Relaxed structures: TaWS4

Sheets with different numbers of (100) layers were taken from layered TaWS4, stacked as in the bulk. Indices refer to the conventional cell of the ordered crystal (Cm). On the hexagonal axes of the simpler crystal in which Ta and W aren't told apart, (100) is of the type {0001}. Each sheet stands free in vacuum, and its atoms and in-plane lattice relaxed.

TaWS4 (Cm), relaxed in r2SCAN+rVV10 (VASP):
{"group": "Cm", "cell": {"a": 12.418, "b": 3.247, "c": 11.274, "beta": 98.89}, "sites": [["S", "2a", 0.1229, 0, 0.1859], ["S", "2a", 0.1246, 0, 0.6869], ["S", "2a", 0.1269, 0.5, 0.4457], ["S", "2a", 0.128, 0.5, 0.932], ["S", "2a", 0.3696, 0, 0.4023], ["S", "2a", 0.3714, 0, 0.8883], ["S", "2a", 0.3739, 0.5, 0.6453], ["S", "2a", 0.3743, 0.5, 0.1426], ["Ta", "2a", 0.4983, 0, 0.2619], ["Ta", "2a", 0.4997, 0.5, 0.9915], ["W", "2a", 0.4986, 0.5, 0.5019], ["W", "2a", 0.4996, 0, 0.747]]}

TaWS4 (Cm), relaxed in LDA (SIESTA):
{"group": "Cm", "cell": {"a": 11.843, "b": 3.201, "c": 11.121, "beta": 99.05}, "sites": [["S", "2a", 0.1301, 0, 0.1875], ["S", "2a", 0.1313, 0, 0.6881], ["S", "2a", 0.1324, 0.5, 0.445], ["S", "2a", 0.1341, 0.5, 0.9338], ["S", "2a", 0.364, 0, 0.4], ["S", "2a", 0.3652, 0, 0.8888], ["S", "2a", 0.367, 0.5, 0.6448], ["S", "2a", 0.3674, 0.5, 0.1426], ["Ta", "2a", 0.4986, 0, 0.2574], ["Ta", "2a", 0.4999, 0.5, 0.9937], ["W", "2a", 0.4985, 0.5, 0.5021], ["W", "2a", 0.4994, 0, 0.7476]]}

A sheet of TaWS4 (Cm), 1 layer, relaxed in LDA (SIESTA):
12
Lattice="3.2001 0 0 0 11.1151 0 0 0 16.1826" pbc="T T F"
S 1.6 0.994 6.517
S 0 3.709 6.541
S 1.6 6.404 6.511
S 0 9.283 6.568
Ta 0 0.082 8.093
W 1.6 2.81 8.093
W 0 5.535 8.093
Ta 1.6 8.22 8.093
S 0 3.709 9.645
S 0 9.283 9.618
S 1.6 0.994 9.669
S 1.6 6.404 9.675

A sheet of TaWS4 (Cm), 2 layers, relaxed in r2SCAN+rVV10 (VASP):
24
Lattice="3.2476 0 0 0 11.2717 0 0 0 22.1297" pbc="T T F"
S 1.624 1.022 6.406
S 0 3.77 6.448
S 1.624 6.487 6.413
S 0 9.419 6.464
Ta 0 0.101 7.982
W 1.624 2.857 7.987
W 0 5.614 7.995
Ta 1.624 8.317 7.993
S 0 3.762 9.528
S 0 9.426 9.511
S 1.624 1.016 9.555
S 1.624 6.491 9.574
S 0 0.056 12.568
S 1.624 2.811 12.601
S 0 5.537 12.568
S 1.624 8.461 12.627
W 0 1.898 14.138
W 1.624 4.657 14.142
Ta 1.624 10.414 14.142
Ta 0 7.359 14.15
S 0 0.063 15.718
S 1.624 2.807 15.681
S 0 5.528 15.728
S 1.624 8.467 15.674

A sheet of TaWS4 (Cm), 2 layers, relaxed in LDA (SIESTA):
24
Lattice="3.2009 0 0 0 11.1182 0 0 0 22.1297" pbc="T T F"
S 1.6 0.997 6.567
S 0 3.708 6.607
S 1.6 6.4 6.588
S 0 9.277 6.61
Ta 0 0.071 8.137
Ta 1.6 8.246 8.148
W 1.6 2.805 8.157
W 0 5.528 8.167
S 1.6 0.979 9.713
S 0 3.699 9.704
S 1.6 6.418 9.729
S 0 9.282 9.676
S 0 0.046 12.41
S 1.6 2.775 12.428
S 0 5.486 12.412
S 1.6 8.344 12.462
W 0 1.872 13.971
W 1.6 4.601 13.973
Ta 0 7.307 13.991
Ta 1.6 10.26 13.983
S 1.6 2.772 15.524
S 1.6 8.352 15.525
S 0 0.062 15.558
S 0 5.469 15.558
